Relaxed structures: Ni3Sn4

A uniaxial stress strained Ni3Sn4 along [001]. Positive strain is tensile. The atoms and the rest of the lattice relaxed, so that the only stress is the imposed one.

Ni3Sn4 (C2/m), -0.5% uniaxial strain along [001], relaxed in PBEsol (VASP):
{"group": "C2/m", "cell": {"a": 12.13, "b": 4.042, "c": 5.162, "beta": 105.22}, "sites": [["Ni", "2a", 0, 0, 0], ["Ni", "4i", 0.2156, 0, 0.3361], ["Sn", "4i", 0.0727, 0.5, 0.3125], ["Sn", "4i", 0.1711, 0, 0.8108]]}

Ni3Sn4 (C2/m), -1% uniaxial strain along [001], relaxed in PBEsol (VASP):
{"group": "C2/m", "cell": {"a": 12.145, "b": 4.049, "c": 5.136, "beta": 105.15}, "sites": [["Ni", "2a", 0, 0, 0], ["Ni", "4i", 0.2155, 0, 0.3362], ["Sn", "4i", 0.0729, 0.5, 0.3123], ["Sn", "4i", 0.1711, 0, 0.8106]]}

Ni3Sn4 (C2/m), -1.5% uniaxial strain along [001], relaxed in PBEsol (VASP):
{"group": "C2/m", "cell": {"a": 12.162, "b": 4.056, "c": 5.11, "beta": 105.08}, "sites": [["Ni", "2a", 0, 0, 0], ["Ni", "4i", 0.2154, 0, 0.3363], ["Sn", "4i", 0.0731, 0.5, 0.3122], ["Sn", "4i", 0.171, 0, 0.8105]]}

Ni3Sn4 (C2/m), -1.5% uniaxial strain along [001], other dimensions held, relaxed in PBEsol (VASP):
{"group": "C2/m", "cell": {"a": 12.104, "b": 4.034, "c": 5.11, "beta": 105.07}, "sites": [["Ni", "2a", 0, 0, 0], ["Ni", "4i", 0.2154, 0, 0.336], ["Sn", "4i", 0.0727, 0.5, 0.3123], ["Sn", "4i", 0.171, 0, 0.8104]]}
